Relaxed structures: HfSiC2

Films of HfSiC2 with (11-20) faces were cut to different thicknesses. Each has the bulk's composition, and bare surfaces. Indices refer to the conventional cell of the ordered crystal (R3m). The in-plane lattice was held at the bulk's, and all atoms relaxed.

The (11-20) surface of HfSiC2 (R3m), 5.0 Å film, relaxed in r2SCAN (VASP):
12
Lattice="5.8759 -0.0063 0 -1.8464 5.4076 0 0 0 16.31" pbc="T T F"
Hf -0.951 4.789 6.383
C 4.797 2.666 6.458
C 2.875 0.068 6.696
Si 3.232 1.864 6.86
Hf 0.095 2.086 8.155
C 2.174 2.808 8.155
Si 2.051 4.749 8.155
C 3.897 5.337 8.155
Si 3.232 1.864 9.45
C 2.875 0.068 9.614
C 4.797 2.666 9.852
Hf -0.951 4.789 9.927

The (11-20) surface of HfSiC2 (R3m), 5.0 Å film, relaxed in PBE (VASP):
12
Lattice="5.914 0 0 -1.8526 5.4255 0 0 0 16.31" pbc="T T F"
C 4.834 2.681 6.448
Hf -0.953 4.808 6.376
C 2.89 0.069 6.689
Si 3.26 1.873 6.857
Hf 0.1 2.096 8.155
C 2.193 2.821 8.155
Si 2.065 4.769 8.155
C 3.922 5.361 8.155
Si 3.26 1.873 9.453
C 2.89 0.069 9.621
C 4.834 2.681 9.862
Hf -0.953 4.808 9.934

The (11-20) surface of HfSiC2 (R3m), 6.6 Å film, relaxed in r2SCAN (VASP):
16
Lattice="5.8759 -0.0063 0 -1.8464 5.4076 0 0 0 17.965" pbc="T T F"
Hf -0.955 4.768 6.357
C 4.785 2.655 6.477
C 2.825 0.075 6.826
Si 3.224 1.876 6.963
Hf 0.095 2.064 8.137
Si 2.092 4.732 8.141
C 3.887 5.345 8.077
C 2.179 2.79 8.172
C 3.102 0.087 9.793
Si 3.016 2.028 9.824
Hf -0.829 4.768 9.828
C 4.811 2.641 9.888
Si 2.301 4.58 11.002
C 1.901 2.779 11.139
C 3.862 5.359 11.488
Hf -0.031 2.064 11.608

The (11-20) surface of HfSiC2 (R3m), 6.6 Å film, relaxed in PBE (VASP):
16
Lattice="5.914 0 0 -1.8526 5.4255 0 0 0 17.965" pbc="T T F"
Hf -0.957 4.786 6.346
C 4.824 2.669 6.468
C 2.836 0.077 6.821
Si 3.256 1.885 6.964
Hf 0.1 2.073 8.14
Si 2.107 4.751 8.143
C 3.912 5.369 8.07
C 2.198 2.805 8.171
C 3.124 0.092 9.794
Si 3.033 2.038 9.822
Hf -0.826 4.786 9.825
C 4.838 2.656 9.895
Si 2.33 4.598 11.001
C 1.91 2.79 11.144
C 3.898 5.382 11.497
Hf -0.03 2.073 11.619

The (11-20) surface of HfSiC2 (R3m), 8.3 Å film, relaxed in r2SCAN (VASP):
20
Lattice="5.8759 -0.0063 0 -1.8464 5.4076 0 0 0 19.62" pbc="T T F"
C 4.711 2.647 6.434
Hf -0.981 4.762 6.351
C 2.787 0.046 6.869
Si 3.187 1.852 6.985
Hf 0.101 2.068 8.046
C 3.882 5.349 8.076
C 2.179 2.789 8.247
Si 2.091 4.745 8.215
C 3.163 0.059 9.81
Si 3.096 2.039 9.81
C 4.903 2.659 9.81
Hf -0.821 4.79 9.81
C 2.179 2.789 11.373
Si 2.091 4.745 11.405
C 3.882 5.349 11.544
Hf 0.101 2.068 11.574
Si 3.187 1.852 12.635
C 2.787 0.046 12.751
C 4.711 2.647 13.186
Hf -0.981 4.762 13.269

The (11-20) surface of HfSiC2 (R3m), 8.3 Å film, relaxed in PBE (VASP):
20
Lattice="5.914 0 0 -1.8526 5.4255 0 0 0 19.62" pbc="T T F"
Hf -0.983 4.779 6.338
C 4.746 2.66 6.418
C 2.799 0.046 6.863
Si 3.216 1.861 6.984
Hf 0.107 2.077 8.04
C 3.909 5.372 8.069
C 2.195 2.804 8.243
Si 2.109 4.763 8.212
C 3.187 0.066 9.81
Si 3.118 2.049 9.81
C 4.935 2.676 9.81
Hf -0.817 4.811 9.81
C 2.195 2.804 11.377
Si 2.109 4.763 11.408
Hf 0.107 2.077 11.58
C 3.909 5.372 11.551
Si 3.216 1.861 12.636
C 2.799 0.046 12.757
C 4.746 2.66 13.202
Hf -0.983 4.779 13.282

The (11-20) surface of HfSiC2 (R3m), 9.9 Å film, relaxed in r2SCAN (VASP):
24
Lattice="5.8759 -0.0063 0 -1.8464 5.4076 0 0 0 21.275" pbc="T T F"
Hf -1.021 4.744 6.346
C 4.654 2.637 6.441
C 2.718 0.027 6.967
Si 3.145 1.84 7.037
Hf 0.092 2.058 8.025
C 3.823 5.35 8.039
C 2.163 2.777 8.306
Si 2.073 4.73 8.27
Hf -0.78 4.794 9.709
C 4.943 2.668 9.805
C 3.181 0.077 9.884
Si 3.132 2.052 9.875
C 2.258 2.781 11.391
Si 2.209 4.756 11.4
C 4.02 5.372 11.47
Hf 0.143 2.09 11.566
C 3.086 0.073 12.969
Si 2.996 2.026 13.005
C 4.746 2.646 13.237
Hf -0.832 4.762 13.25
Si 2.222 4.544 14.238
C 1.794 2.731 14.308
C 3.73 5.341 14.834
Hf -0.097 2.04 14.929

The (11-20) surface of HfSiC2 (R3m), 9.9 Å film, relaxed in PBE (VASP):
24
Lattice="5.914 0 0 -1.8526 5.4255 0 0 0 21.275" pbc="T T F"
Hf -1.023 4.761 6.328
C 4.686 2.65 6.421
C 2.726 0.026 6.963
Si 3.173 1.848 7.034
Hf 0.098 2.068 8.013
C 3.847 5.374 8.024
C 2.18 2.792 8.301
Si 2.089 4.748 8.267
Hf -0.776 4.815 9.7
C 4.979 2.684 9.803
C 3.205 0.083 9.883
Si 3.157 2.062 9.87
C 2.278 2.796 11.392
Si 2.231 4.775 11.405
C 4.053 5.397 11.472
Hf 0.15 2.102 11.576
C 3.106 0.079 12.974
Si 3.015 2.035 13.008
C 4.773 2.661 13.251
Hf -0.829 4.781 13.262
Si 2.247 4.56 14.241
C 1.8 2.739 14.312
Hf -0.097 2.048 14.947
C 3.76 5.362 14.854
